Crystal record: CaTiSeO6 (P-31c)

This crystal was modelled from CaGeSeO6 (P312) by replacing Ge by Ti, then rearranging the Ti and Se atoms into a pattern of space group P-31c.

The geometry is from r2SCAN (VASP, 520 eV cutoff) under symmetry constraints. Single-point runs followed with the hybrid HSE06 (VASP). Values from PBEsol (Quantum ESPRESSO) follow a separate relaxation.

Computing times, on virtual CPUs of a shared Intel Xeon server
Method | k-points | One run
r2SCAN (VASP) | 7×7×3 | not given
PBEsol (Quantum ESPRESSO) | 7×7×3 | 2.1 min on 8 CPUs
LAK (VASP) | 7×7×3 | not given
MGGAC (VASP) | 7×7×3 | not given
Hartree-Fock (VASP) | 4×4×2 | not given
HSE06 (VASP) | 4×4×2 | not given
PBEsol+DMFT (w2dynamics) | 8×8×4 | not given
One run is the wall time to compute the 18-atom cell from scratch, at fixed geometry with those k-points, plus any analysis of its bands, orbitals and charges, which differs between methods. DMFT's k-points and times are for primitive cells, which can have fewer atoms, and one run covers its bands and all the iterations of its loop.

data_CaTiSeO6
_symmetry_space_group_name_H-M 'P-31c'
_symmetry_Int_Tables_number 163
_cell_length_a 5.01
_cell_length_b 5.01
_cell_length_c 9.974
_cell_angle_alpha 90
_cell_angle_beta 90
_cell_angle_gamma 120
loop_
_atom_site_label
_atom_site_fract_x
_atom_site_fract_y
_atom_site_fract_z
O1 0.388 0.0237 0.3531
Ca1 0 0 0
Ti1 0.3333 0.6667 0.25
Se1 0.6667 0.3333 0.25

Ca has 6 O at 2.39 Å; Ti has 6 O at 1.96 Å; Se has 6 O at 1.80 Å.

Property | Method and value
Band gap (eV) | r2SCAN gives 2.62, HSE06 gives 3.88, PBEsol gives 2.14
Formation energy (eV/atom) | r2SCAN gives −2.252, PBEsol gives −2.145
Volume per atom (Å³) | r2SCAN gives 12.05, PBEsol gives 11.94
Harmonic-mean electron mass (m_e) | r2SCAN gives 1.131
Harmonic-mean hole mass (m_e) | r2SCAN gives 4.18

In r2SCAN the gap is indirect; the valence edge is mainly O p; the conduction edge is mainly Ti d and O p. Hartree-Fock typically makes a semiconductor's gap 5.9 eV too wide. Hartree-Fock in the program VASP disagrees on the band gap, giving 13.02 eV. Dynamical mean-field theory (PBEsol+DMFT in w2dynamics; U = 4.6 eV and J = 0.57 eV on Ti d; a static U of 8 eV on O p and 3 eV on Se p) describes the paramagnet at 600 K. Such results depend on U and J, and a gap is typically 0.6 eV off. The paramagnet is an insulator, whose states are 2% Ti d just below the gap and 59% just above. It has a gap of about 3.8 eV and no large unscreened d moment.

At 0 K, the machine-learned potential SevenNet-0 finds no imaginary vibration in a supercell of 72 atoms.